Magnetic moments of Mn19Fe4C6 (Imm2)

The starting structure is that of Mn23B2C4 (Imm2), with the Mn on one of its sites replaced by Fe, and B replaced by C.

Method
VASP relaxed the atoms and the lattice in PBE, with PBE PAW potentials (C, Mn_pv, Fe_pv), a 520 eV cutoff, Gaussian smearing of 0.1 eV and 5×5×5 k-points along the computed cell's own vectors. The spins are collinear and spin–orbit coupling is left out, so no moment has an orbital part. An atom's moment is the part within a sphere round it, so the atoms' moments needn't add up to the cell's. In a test, such moments on V to Ni lay typically 0.2 to 0.4 μB from measured ordered moments.

Computing times, on virtual CPUs of a shared Intel Xeon server
Method | k-points | Work | Runs | Total CPU time
PBE (VASP) | 5×5×5 | 1 cell of 29 atoms, relaxed | 5 | 62 h
A total includes any relaxation, mostly from another method's geometry, and further runs for band edges, spin states, other properties or references, whose cells and meshes can differ.

The PBE formation energy is against the pure elements, each relaxed by the same method, and has no fitted corrections. In a test on known compounds, such values lay typically 0.05 eV per atom from measured enthalpies, and over 0.18 in one case of ten. It doesn't show whether the crystal is stable against other compounds.

Structure
The crystal is orthorhombic (Imm2). Its 29-atom cell in extended XYZ format, in Å:
29
Lattice="-3.6795 5.1975 3.6758 3.6795 -5.1975 3.6758 3.6795 5.1975 -3.6758" pbc="T T T"
C 2.046 0 2.035
C 5.313 0 2.035
C 3.68 2.333 3.67
C 1.641 5.198 1.627
C 2.038 0 5.303
C 3.68 -2.333 3.67
Mn 0 0 2.478
Mn -2.456 3.488 2.455
Mn 2.456 3.488 2.455
Mn 0 0 4.894
Mn 2.456 6.907 2.455
Mn 1.213 5.198 3.664
Mn -2.456 6.907 2.455
Mn -1.213 5.198 3.664
Mn 3.68 1.232 1.941
Mn 0 6.421 1.731
Mn 1.731 3.969 -0.002
Mn 1.948 -1.229 3.674
Mn 0 3.974 1.731
Mn 3.68 -1.232 1.941
Mn 1.948 1.229 3.674
Mn 1.731 6.426 -0.002
Mn 0 0 0.024
Mn 3.68 2.602 0.002
Mn 0 2.595 3.678
Fe 2.443 3.458 4.904
Fe -2.443 3.458 4.904
Fe 6.123 1.739 1.228
Fe 1.236 1.739 1.228

Spin moments in μB, in the same order of atoms:
PBE: −0.09 −0.09 −0.09 −0.08 −0.08 −0.09 1.16 1.04 1.04 0.10 1.04 0.60 1.04 0.60 1.52 1.46 1.44 1.44 1.46 1.52 1.44 1.44 −1.92 −2.57 −2.57 1.24 1.24 1.24 1.24

Results
Property | Method and value
Net spin moment of the 29-atom cell | PBE gives 15.73 μB
Formation energy | PBE gives −0.059 eV/atom
Volume | PBE gives 9.70 Å³ per atom

In PBE the state given has antiparallel spins that don't cancel, and no gap or one of under 0.1 eV. Its spins started with sizes of 4 μB on Mn and 3 μB on Fe. The crystal was relaxed from a start with parallel spins. No other order was tried, so the true one is left open. The relaxation kept the symmetry of the atoms and their starting spins. Any distortions of under 0.02 Å were then averaged out.